Trigonal AuPAs from first principles

AuPAs was built from HgSbAs (P3m1) by replacing Hg by Au, then replacing Sb by P.

Method
The geometry is from r2SCAN (our DFT code, 500 eV cutoff) under symmetry constraints. Values from the hybrid HSE06 (our DFT code) and PBEsol (our DFT code) follow a separate relaxation.

Computing times, on virtual CPUs of a shared AMD EPYC server
Method | k-points | One run
r2SCAN (our DFT code) | 12×12×8 | 44 s on 1 CPU
PBEsol (our DFT code) | 12×12×8 | 26 s on 1 CPU
r2SCAN+SOC (VASP) | 12×12×8 | not given
rMS-RPBEl (VASP) | 12×12×8 | not given
HSE06 (our DFT code) | 10×10×7 | 36 s on 4 CPUs
RPA@r2SCAN (VASP) | n/a | not given
One run is the wall time to compute the 3-atom cell from scratch, at fixed geometry with those k-points, plus any analysis of its bands, orbitals and charges, which differs between methods. The RPA's time for a cell covers about twenty starts of its program, on the primitive cell and several k-meshes, which count as one run.

A machine-learned potential finds that this structure, once disturbed, distorts and gains at least 121 meV per atom. The formation energy's elemental references include orthorhombic P. The Fermi velocity is from interpolated bands, which at times puts it 10 to 20% too low. HSE06 tends to make a metal's bands too wide and its moments too large, so a GGA is often nearer to measurement. The density of states is a broadened average over interpolated bands, and can be 20% or more from the value at the Fermi level itself.

Structure
Trigonal, P3m1 (No. 156), with a = 3.598 Å, c = 4.787 Å
As 1c (2/3, 1/3, 0.656)
P 1b (1/3, 2/3, 0.353)
Au 1a (0, 0, 0.025)

Properties
Property | r2SCAN | HSE06 | PBEsol
Formation energy (eV/atom) | 0.141 | 0.192 | 0.068
Volume per atom (Å³) | 17.89 | 17.74 | 17.42
Bulk modulus (GPa) | n/a | n/a | 116
Density of states at E_F (states/eV per atom) | 0.37 | 0.37 | 0.40
Highest phonon at Γ (cm⁻¹) | 288 | 304 | 294
Mean Fermi velocity (10⁵ m/s) | 10.6 | 9.9 | 9.8

It has no band gap in r2SCAN, and the states at the Fermi level are mainly P p and As p. It has none in HSE06 either. With 15×15×11 k-points in place of 12×12×8, r2SCAN gives a mean Fermi velocity of 11.5 × 10⁵ m/s.

Stability
At 0 K, r2SCAN finds no imaginary vibration at the zone centre, though HSE06 finds it unstable against strain. In r2SCAN it is unstable against its elements. The RPA's numerical error is about 5 meV per atom in a crystal with a clear gap and 15 in one without, or at times three times that, so it doesn't resolve smaller differences. In RPA@r2SCAN (VASP), at the r2SCAN geometry, this crystal's formation energy from the elements is 0.193 eV/atom.